Relaxed structures: K2PdSe2

In K2PdSe2, every K atom was replaced by Ag, Cs or Tl. Each began in the structure of K2PdSe2, and the atoms and the lattice relaxed within its symmetry.

K2PdSe2 (Immm), relaxed in r2SCAN (VASP):
{"group": "Immm", "cell": {"a": 3.771, "b": 7.429, "c": 9.689}, "sites": [["K", "4i", 0, 0, 0.3034], ["Pd", "2b", 0, 0.5, 0.5], ["Se", "4g", 0, 0.2208, 0]]}

K2PdSe2 (Immm), relaxed in PBEsol (VASP):
{"group": "Immm", "cell": {"a": 3.757, "b": 7.287, "c": 9.675}, "sites": [["K", "4i", 0, 0, 0.3025], ["Pd", "2b", 0, 0.5, 0.5], ["Se", "4g", 0, 0.2213, 0]]}

Ag2PdSe2 (Immm), unstable to distortion according to a learned potential, relaxed in PBEsol (VASP):
{"group": "Immm", "cell": {"a": 3.512, "b": 7.123, "c": 7.478}, "sites": [["Ag", "4i", 0, 0, 0.3043], ["Pd", "2b", 0, 0.5, 0.5], ["Se", "4g", 0, 0.2509, 0]]}

Cs2PdSe2 (Immm), relaxed in PBEsol (VASP):
{"group": "Immm", "cell": {"a": 3.843, "b": 7.691, "c": 10.571}, "sites": [["Cs", "4i", 0, 0, 0.3073], ["Pd", "2b", 0, 0.5, 0.5], ["Se", "4g", 0, 0.2056, 0]]}

Tl2PdSe2 (Immm), relaxed in PBEsol (VASP):
{"group": "Immm", "cell": {"a": 3.699, "b": 7.405, "c": 9.164}, "sites": [["Pd", "2b", 0, 0.5, 0.5], ["Se", "4g", 0, 0.2228, 0], ["Tl", "4i", 0, 0, 0.301]]}

Tl2PdSe2 (Immm), held on the lattice of K2PdSe2, relaxed in r2SCAN (VASP):
{"group": "Immm", "cell": {"a": 3.771, "b": 7.428, "c": 9.688}, "sites": [["Pd", "2b", 0, 0.5, 0.5], ["Se", "4g", 0, 0.221, 0], ["Tl", "4i", 0, 0, 0.2998]]}

Tl2PdSe2 (Immm), held on the lattice of K2PdSe2, relaxed in PBEsol (VASP):
{"group": "Immm", "cell": {"a": 3.757, "b": 7.287, "c": 9.675}, "sites": [["Pd", "2b", 0, 0.5, 0.5], ["Se", "4g", 0, 0.2227, 0], ["Tl", "4i", 0, 0, 0.2979]]}
